Tetragonal PbGeZn2O4 from first principles

PbGeZn2O4 was modelled from SnZnO2 (P4mm; itself made from SnO by substitution) by replacing Sn by Pb, then making a 1 + 1 superlattice of Pb and Ge (001) planes.

VASP relaxed the cell in rev-vdW-DF2, with PBE PAW potentials (O, Zn, Ge_d, Pb_d), a 520 eV cutoff, Gaussian smearing of 0.02 eV. That geometry also served for the hybrid HSE06@PBE (GPAW) and LDA (GPAW).

Computing times, on virtual CPUs of a shared server
Method | k-points | One run
rev-vdW-DF2 (VASP) | 7×7×4 | not given
LDA (GPAW) | 7×7×4 | 4.6 min on 2 CPUs
MS2 (GPAW) | 7×7×4 | 7 min on 4 CPUs
HSE06@PBE (GPAW) | 4×4×2 | 4.9 min on 2 CPUs
One run is the wall time to compute the 8-atom cell from scratch, at fixed geometry with those k-points, plus any analysis of its bands, orbitals and charges, which differs between methods.

A machine-learned potential finds that this structure, once disturbed, distorts and gains at least 167 meV per atom. Spin-orbit coupling is left out of the properties listed below, though the crystal holds Pb. In LDA, the valence edge lies off the points of symmetry and was only roughly located, which at times puts the hole mass 10% or more off.

The crystal is tetragonal (P4mm). Its primitive cell in POSCAR format:
PbGeZn2O4
1.0
3.9124 0 0
0 3.9124 0
0 0 8.3942
O Zn Ge Pb
4 2 1 1
Direct
0.5 0 0.0366
0.5 0 0.5018
0 0.5 0.0366
0 0.5 0.5018
0 0 0.092
0 0 0.5543
0.5 0.5 0.3894
0.5 0.5 0.8876

Zn has 4 O at 2.01 Å; Ge has 4 O at 2.17 Å; Pb has 4 O at 2.32 Å.

Property | Method and value
Band gap (eV) | rev-vdW-DF2 gives 1.19, HSE06@PBE gives 2.68, LDA gives 1.14
Formation energy (eV/atom) | rev-vdW-DF2 gives −1.144
Volume per atom (Å³) | rev-vdW-DF2 gives 16.06
Harmonic-mean electron mass (m_e) | rev-vdW-DF2 gives 0.740, LDA gives 0.720
Harmonic-mean hole mass (m_e) | LDA gives 0.83

In rev-vdW-DF2 the gap is indirect; the valence edge is mainly O p.